Relaxed structures: HgZn7S8

One point defect at a time was put into HgZn7S8: S vacancy (site 3 of 8); H interstitial; Cu interstitial. The perfect cell has 32 atoms. Its lattice was held, and the atoms relaxed.

HgZn7S8 (Cm), relaxed in r2SCAN:
{"group": "Cm", "cell": {"a": 26.206, "b": 3.841, "c": 6.678, "beta": 104.76}, "sites": [["Hg", "2a", 0.122, 0.5, 0.2853], ["S", "2a", 0.0232, 0.5, 0.1893], ["S", "2a", 0.0318, 0, 0.6984], ["S", "2a", 0.1594, 0.5, 0.9741], ["S", "2a", 0.1622, 0, 0.5151], ["S", "2a", 0.2818, 0.5, 0.4467], ["S", "2a", 0.2837, 0, 0.9516], ["S", "2a", 0.4049, 0.5, 0.2413], ["S", "2a", 0.4055, 0, 0.7372], ["Zn", "2a", 0.1252, 0, 0.7921], ["Zn", "2a", 0.252, 0.5, 0.0825], ["Zn", "2a", 0.2535, 0, 0.5899], ["Zn", "2a", 0.374, 0.5, 0.541], ["Zn", "2a", 0.376, 0, 0.0428], ["Zn", "2a", 0.497, 0.5, 0.3366], ["Zn", "2a", 0.4981, 0, 0.8258]]}

HgZn7S8 (Cm), relaxed in PBEsol:
{"group": "Cm", "cell": {"a": 26.028, "b": 3.817, "c": 6.633, "beta": 104.76}, "sites": [["Hg", "2a", 0.1223, 0.5, 0.2854], ["S", "2a", 0.0235, 0.5, 0.1896], ["S", "2a", 0.0317, 0, 0.6985], ["S", "2a", 0.1593, 0.5, 0.9739], ["S", "2a", 0.1621, 0, 0.5148], ["S", "2a", 0.2817, 0.5, 0.4466], ["S", "2a", 0.2837, 0, 0.9517], ["S", "2a", 0.405, 0.5, 0.2413], ["S", "2a", 0.4055, 0, 0.7372], ["Zn", "2a", 0.125, 0, 0.7922], ["Zn", "2a", 0.2519, 0.5, 0.0824], ["Zn", "2a", 0.2535, 0, 0.5899], ["Zn", "2a", 0.374, 0.5, 0.541], ["Zn", "2a", 0.3761, 0, 0.0429], ["Zn", "2a", 0.4972, 0.5, 0.3366], ["Zn", "2a", 0.4982, 0, 0.826]]}

A neutral S vacancy (site 3 of 8) in HgZn7S8 (Cm), 32-atom cell, relaxed in r2SCAN:
31
Lattice="0 7.6811 0 1.7053 3.8406 -6.4565 -13.1032 -1.9203 -0.0089" pbc="T T T"
Zn -1.621 6.004 -6.367
Zn -1.644 9.335 -6.399
Zn -4.943 3.836 -5.9
Zn -4.954 7.675 -5.929
S -11.276 3.747 -5.142
S -11.251 7.789 -5.127
S -1.183 7.688 -4.864
Hg -8.838 3.78 -4.609
Hg -8.803 7.736 -4.553
Zn 0.433 3.845 -4.183
Zn 1.11 7.691 -4.235
S -4.543 3.842 -3.604
S -4.762 7.678 -3.586
Zn -2.006 3.848 -3.362
S -8.019 5.735 -3.177
S -7.98 1.947 -3.088
Zn -2.538 7.681 -2.921
Zn -5.685 1.976 -2.711
Zn -5.728 5.703 -2.739
S -11.771 1.923 -1.862
S -11.729 5.764 -1.894
S -1.971 1.932 -1.733
S -1.962 5.753 -1.73
Zn -9.468 1.923 -1.313
Zn -9.414 5.756 -1.338
Zn -12.823 -0.004 -1.029
Zn -12.814 3.85 -1.013
S -5.582 5.755 -0.361
S -5.562 1.914 -0.337
S -8.891 -0.006 -0.114
S -8.91 3.844 -0.103

A neutral S vacancy (site 3 of 8) in HgZn7S8 (Cm), 32-atom cell, relaxed in PBEsol:
31
Lattice="0 7.6334 0 1.694 3.8167 -6.4129 -13.0141 -1.9083 -0.0083" pbc="T T T"
Zn -4.912 3.806 -5.89
Zn -1.47 5.552 -5.934
Zn -4.907 7.555 -5.892
S -11.139 3.821 -5.153
S -11.188 7.826 -5.115
S -1.166 7.609 -4.813
Hg -8.721 3.757 -4.575
Hg -8.745 7.727 -4.54
Zn 0.444 3.99 -4.258
Zn 1.102 7.72 -4.222
S -4.543 3.801 -3.586
S -4.725 7.617 -3.559
Zn -2.112 3.896 -3.28
S -7.98 5.731 -3.178
S -7.9 1.942 -3.055
Zn -2.507 7.703 -2.894
Zn -5.705 5.667 -2.725
Zn -5.607 1.93 -2.622
S -11.731 1.96 -1.945
S -11.651 5.765 -1.899
S -2.008 1.965 -1.662
S -1.953 5.741 -1.737
Zn -9.439 1.918 -1.342
Zn -9.356 5.715 -1.34
Zn 0.248 1.947 -1.078
Zn -12.727 3.864 -1.024
S -5.579 5.667 -0.371
S -5.43 1.844 -0.273
S -8.841 0.002 -0.144
S -8.857 3.805 -0.115
Zn -3.37 5.282 -0.031

A neutral H interstitial in HgZn7S8 (Cm), 32-atom cell, relaxed in r2SCAN:
33
Lattice="0 7.6811 0 1.7053 3.8406 -6.4565 -13.1032 -1.9203 -0.0089" pbc="T T T"
Zn -1.605 5.817 -6.197
Zn -1.623 9.673 -6.204
Zn -4.997 3.905 -5.97
Zn -4.896 7.744 -5.949
S -11.167 3.917 -5.296
S -11.197 7.75 -5.284
Hg -8.777 7.541 -4.981
S -1.212 3.9 -4.916
S -1.219 7.75 -4.932
Hg -8.757 3.84 -4.302
Zn 1.039 3.949 -4.308
Zn 1.021 7.721 -4.311
S -4.795 3.921 -3.604
S -4.755 7.75 -3.607
S -7.948 1.598 -3.06
S -7.998 5.984 -3.083
Zn -2.539 3.902 -2.995
Zn -2.512 7.749 -2.995
Zn -5.729 5.841 -2.657
Zn -5.675 2.009 -2.65
H -7.706 7.927 -2.611
S -11.759 1.99 -1.984
S -11.77 5.83 -1.985
S -2.045 1.987 -1.731
S -2.05 5.824 -1.733
Zn -9.487 1.916 -1.334
Zn -9.498 5.899 -1.329
Zn 0.233 1.991 -1.154
Zn 0.22 5.83 -1.176
S -5.578 1.971 -0.322
S -8.812 3.901 -0.313
S -5.59 5.84 -0.328
S -8.965 0.058 -0.046

A neutral H interstitial in HgZn7S8 (Cm), 32-atom cell, relaxed in PBEsol:
33
Lattice="0 7.6334 0 1.694 3.8167 -6.4129 -13.0141 -1.9083 -0.0083" pbc="T T T"
Zn -1.597 5.776 -6.154
Zn -1.605 9.609 -6.158
Zn -4.963 3.878 -5.934
Zn -4.858 7.694 -5.907
S -11.044 3.88 -5.238
S -11.13 7.694 -5.245
Hg -8.72 7.589 -4.979
S -1.202 3.873 -4.879
S -1.202 7.695 -4.897
Hg -8.645 3.846 -4.251
Zn 1.035 3.921 -4.272
Zn 1.027 7.654 -4.276
S -4.769 3.89 -3.583
S -4.726 7.7 -3.582
S -7.915 1.611 -3.051
S -7.945 6.016 -3.071
Zn -2.526 3.872 -2.971
Zn -2.494 7.7 -2.973
Zn -5.654 1.987 -2.636
Zn -5.687 5.798 -2.639
H -7.693 7.806 -2.621
S -11.686 1.971 -1.963
S -11.694 5.788 -1.965
S -2.028 1.971 -1.712
S -2.041 5.784 -1.722
Zn -9.434 1.899 -1.323
Zn -9.44 5.86 -1.327
Zn 0.214 5.786 -1.165
Zn 0.233 1.972 -1.13
S -5.544 1.955 -0.322
S -8.74 3.877 -0.331
S -5.549 5.801 -0.325
S -8.908 0.055 -0.041

A neutral Cu interstitial in HgZn7S8 (Cm), 32-atom cell, relaxed in r2SCAN:
33
Lattice="0 7.6811 0 1.7053 3.8406 -6.4565 -13.1032 -1.9203 -0.0089" pbc="T T T"
Zn -1.621 9.685 -6.186
Zn -1.542 5.856 -6.127
Zn -4.837 3.904 -5.93
Zn -4.85 7.757 -5.877
S -11.294 3.994 -5.212
S -11.254 7.797 -5.211
Hg -8.836 3.238 -5.095
S -1.227 3.907 -4.879
S -1.243 7.797 -4.866
Hg -8.823 7.917 -4.942
Zn 0.998 3.986 -4.232
Zn 0.981 7.805 -4.198
S -4.742 3.901 -3.589
S -4.789 7.727 -3.54
S -8.063 5.606 -3.433
S -7.906 2.105 -2.953
Zn -2.517 3.922 -2.947
Zn -2.544 7.758 -2.939
Zn -5.848 5.76 -2.704
Zn -5.638 2.01 -2.572
Cu -7.93 7.63 -2.567
S -11.759 2.022 -1.901
S -11.756 5.86 -1.903
S -2.037 2 -1.692
S -2.033 5.841 -1.693
Zn -9.418 5.709 -1.55
Zn -9.497 2.04 -1.274
Zn 0.219 2.025 -1.071
Zn 0.216 5.864 -1.102
S -8.703 0.042 -0.36
S -5.568 5.811 -0.361
S -5.5 2.006 -0.25
S -8.781 3.943 -0.192

A neutral Cu interstitial in HgZn7S8 (Cm), 32-atom cell, relaxed in PBEsol:
33
Lattice="0 7.6334 0 1.694 3.8167 -6.4129 -13.0141 -1.9083 -0.0083" pbc="T T T"
Zn -1.537 5.812 -6.103
Zn -1.602 9.607 -6.137
Zn -4.804 3.891 -5.894
Zn -4.853 7.7 -5.847
S -11.278 3.934 -5.214
S -11.11 7.74 -5.189
Hg -8.785 3.606 -4.999
S -1.225 3.872 -4.857
Hg -8.71 7.626 -4.787
S -1.225 7.731 -4.834
Zn 0.989 3.917 -4.208
Zn 0.991 7.756 -4.194
S -4.735 3.867 -3.563
S -4.763 7.679 -3.526
S -7.983 5.538 -3.274
S -7.925 2.045 -3.138
Zn -2.517 3.889 -2.938
Zn -2.53 7.703 -2.926
Zn -5.684 1.983 -2.581
Zn -5.748 5.736 -2.635
Cu -7.674 7.588 -2.439
S -11.683 2.002 -1.908
S -11.682 5.826 -1.903
S -2.037 1.982 -1.699
S -2.023 5.795 -1.684
Zn -9.408 2.05 -1.376
Zn -9.39 5.74 -1.442
Zn 0.209 2.007 -1.103
Zn 0.223 5.821 -1.11
S -8.655 0.081 -0.353
S -5.484 2.003 -0.275
S -5.529 5.768 -0.319
S -8.765 3.913 -0.185
